Relaxed structures: In6AlGaPtO8

In In6AlGaPtO8, every In atom was replaced by Cu or Tl. Each began in the structure of In6AlGaPtO8, and the atoms and the lattice relaxed within its symmetry.

In6AlGaPtO8 (F-43m), relaxed in r2SCAN:
{"group": "F-43m", "cell": {"a": 9.99}, "sites": [["Al", "4d", 0.25, 0.25, 0.75], ["Ga", "4c", 0.25, 0.25, 0.25], ["In", "24f", 0, 0, 0.2537], ["O", "16e", 0.1408, 0.1408, 0.3592], ["O", "16e", 0.1451, 0.1451, 0.6451], ["Pt", "4a", 0, 0, 0]]}

Cu6AlGaPtO8 (F-43m), spin-polarized, relaxed in PBEsol:
{"group": "F-43m", "cell": {"a": 9.392}, "sites": [["Al", "4d", 0.25, 0.25, 0.75], ["Cu", "24f", 0, 0, 0.2824], ["Ga", "4c", 0.25, 0.25, 0.25], ["O", "16e", 0.1382, 0.1382, 0.3618], ["O", "16e", 0.1418, 0.1418, 0.6418], ["Pt", "4a", 0, 0, 0]]}

Tl6AlGaPtO8 (F-43m), relaxed in PBEsol:
{"group": "F-43m", "cell": {"a": 10.273}, "sites": [["Al", "4d", 0.25, 0.25, 0.75], ["Ga", "4c", 0.25, 0.25, 0.25], ["O", "16e", 0.1438, 0.1438, 0.3562], ["O", "16e", 0.1479, 0.1479, 0.6479], ["Pt", "4a", 0, 0, 0], ["Tl", "24f", 0, 0, 0.2515]]}
